Relaxed structures: TaW4Mo5

Films of TaW4Mo5 with (101) faces were cut to different thicknesses. Each has the bulk's composition, and bare surfaces. Indices refer to the conventional cell of the ordered crystal (P4/mmm). On the cubic axes of the simpler crystal in which Ta and W aren't told apart, (101) is of the type {510}. The in-plane lattice was held at the bulk's, and all atoms relaxed.

The (101) surface of TaW4Mo5 (P4/mmm), 6.2 Å film, relaxed in r2SCAN:
20
Lattice="16.1659 0 0 0 3.1722 0 0 0 18.5638" pbc="T T F"
Mo 1.246 1.586 6.621
W 9.239 0 6.743
Mo 4.335 1.586 7.307
W 12.419 0 7.36
Ta 15.579 0 7.664
Mo 7.527 1.586 7.749
W 2.494 0 8.251
Mo 10.588 1.586 8.299
W 5.595 0 8.884
Mo 13.661 1.586 8.939
Mo 0.644 1.586 9.625
W 8.71 0 9.68
W 11.811 0 10.313
Mo 3.717 1.586 10.265
Mo 6.778 1.586 10.815
Ta 14.892 0 10.9
W 1.885 0 11.203
Mo 9.97 1.586 11.256
W 5.066 0 11.821
Mo 13.059 1.586 11.943

The (101) surface of TaW4Mo5 (P4/mmm), 6.2 Å film, relaxed in PBEsol:
20
Lattice="16.0637 0 0 0 3.154 0 0 0 18.5638" pbc="T T F"
Mo 1.249 1.577 6.644
W 9.191 0 6.755
W 12.349 0 7.348
Mo 4.319 1.577 7.309
Ta 15.47 0 7.677
Mo 7.467 1.577 7.756
W 2.476 0 8.271
Mo 10.521 1.577 8.308
W 5.563 0 8.898
Mo 13.579 1.577 8.944
Mo 0.636 1.577 9.62
W 8.651 0 9.665
W 11.738 0 10.293
Mo 3.694 1.577 10.256
Mo 6.747 1.577 10.807
Ta 14.808 0 10.887
W 1.865 0 11.215
Mo 9.896 1.577 11.255
W 5.023 0 11.809
Mo 12.965 1.577 11.92

The (101) surface of TaW4Mo5 (P4/mmm), 9.3 Å film, relaxed in r2SCAN:
30
Lattice="16.1659 0 0 0 3.1722 0 0 0 21.6529" pbc="T T F"
Mo 1.296 1.586 6.636
W 9.239 0 6.708
W 12.379 0 7.31
Mo 4.372 1.586 7.304
Ta 15.606 0 7.657
Mo 7.52 1.586 7.719
W 2.502 0 8.32
Mo 10.568 1.586 8.323
W 5.582 0 8.925
Mo 13.648 1.586 8.896
W 8.675 0 9.615
Mo 0.656 1.586 9.604
W 11.807 0 10.253
Mo 3.748 1.586 10.264
Ta 14.925 0 10.826
Mo 6.842 1.586 10.826
W 1.877 0 11.4
Mo 9.937 1.586 11.389
W 5.01 0 12.038
Mo 13.029 1.586 12.049
W 8.102 0 12.728
Mo 0.037 1.586 12.757
W 11.183 0 13.333
Mo 3.116 1.586 13.33
Mo 6.165 1.586 13.934
Ta 14.244 0 13.996
W 1.305 0 14.343
Mo 9.313 1.586 14.349
W 4.445 0 14.945
Mo 12.389 1.586 15.017

The (101) surface of TaW4Mo5 (P4/mmm), 9.3 Å film, relaxed in PBEsol:
30
Lattice="16.0637 0 0 0 3.154 0 0 0 21.6529" pbc="T T F"
W 9.187 0 6.731
Mo 1.295 1.577 6.67
W 12.3 0 7.313
Mo 4.349 1.577 7.315
Ta 15.492 0 7.673
Mo 7.456 1.577 7.735
W 2.484 0 8.343
Mo 10.499 1.577 8.34
W 5.553 0 8.944
Mo 13.566 1.577 8.911
W 8.62 0 9.615
Mo 0.646 1.577 9.606
W 11.735 0 10.25
Mo 3.724 1.577 10.262
Ta 14.831 0 10.826
Mo 6.799 1.577 10.826
W 1.863 0 11.403
Mo 9.874 1.577 11.391
W 4.977 0 12.038
Mo 12.951 1.577 12.047
W 8.045 0 12.709
Mo 0.031 1.577 12.742
W 11.114 0 13.31
Mo 3.099 1.577 13.313
Mo 6.142 1.577 13.918
Ta 14.169 0 13.98
W 1.298 0 14.34
Mo 9.249 1.577 14.338
W 4.411 0 14.921
Mo 12.302 1.577 14.983

The (101) surface of TaW4Mo5 (P4/mmm), 12.4 Å film, relaxed in r2SCAN:
40
Lattice="16.1659 0 0 0 3.1722 0 0 0 24.7419" pbc="T T F"
Mo 1.317 1.586 6.616
W 9.257 0 6.709
W 12.348 0 7.293
Mo 4.36 1.586 7.287
Ta 15.621 0 7.63
Mo 7.517 1.586 7.71
W 2.503 0 8.323
Mo 10.559 1.586 8.335
W 5.58 0 8.916
Mo 13.645 1.586 8.866
W 8.666 0 9.606
Mo 0.662 1.586 9.583
W 11.795 0 10.249
Mo 3.744 1.586 10.259
Ta 14.919 0 10.795
Mo 6.822 1.586 10.823
W 1.873 0 11.422
Mo 9.927 1.586 11.417
Mo 13.023 1.586 12.034
W 4.985 0 12.052
W 8.08 0 12.69
Mo 0.041 1.586 12.708
W 11.191 0 13.32
Mo 3.137 1.586 13.325
Ta 14.311 0 13.947
Mo 6.242 1.586 13.919
W 1.269 0 14.493
Mo 9.321 1.586 14.483
W 4.398 0 15.136
Mo 12.402 1.586 15.159
W 7.484 0 15.826
Mo 15.585 1.586 15.875
W 10.561 0 16.419
Mo 2.505 1.586 16.406
Mo 5.547 1.586 17.032
Ta 13.609 0 17.112
W 0.716 0 17.449
Mo 8.704 1.586 17.455
W 3.807 0 18.033
Mo 11.747 1.586 18.126

The (101) surface of TaW4Mo5 (P4/mmm), 12.4 Å film, relaxed in PBEsol:
40
Lattice="16.0637 0 0 0 3.154 0 0 0 24.7419" pbc="T T F"
W 9.201 0 6.741
Mo 1.32 1.577 6.66
W 12.268 0 7.307
Mo 4.338 1.577 7.307
Ta 15.51 0 7.655
Mo 7.453 1.577 7.734
W 2.487 0 8.354
Mo 10.491 1.577 8.359
W 5.552 0 8.942
Mo 13.565 1.577 8.889
W 8.612 0 9.617
Mo 0.653 1.577 9.596
W 11.724 0 10.254
Mo 3.72 1.577 10.269
Ta 14.823 0 10.802
Mo 6.777 1.577 10.831
W 1.86 0 11.432
Mo 9.867 1.577 11.423
Mo 12.946 1.577 12.039
W 4.952 0 12.06
W 8.029 0 12.682
Mo 0.036 1.577 12.703
W 11.122 0 13.31
Mo 3.115 1.577 13.319
Ta 14.222 0 13.94
Mo 6.205 1.577 13.911
W 1.257 0 14.488
Mo 9.261 1.577 14.473
W 4.369 0 15.125
Mo 12.328 1.577 15.146
W 7.43 0 15.8
Mo 15.48 1.577 15.853
W 10.494 0 16.388
Mo 2.491 1.577 16.383
Mo 5.528 1.577 17.008
Ta 13.535 0 17.087
W 0.713 0 17.435
Mo 8.644 1.577 17.435
W 3.781 0 18.001
Mo 11.661 1.577 18.082
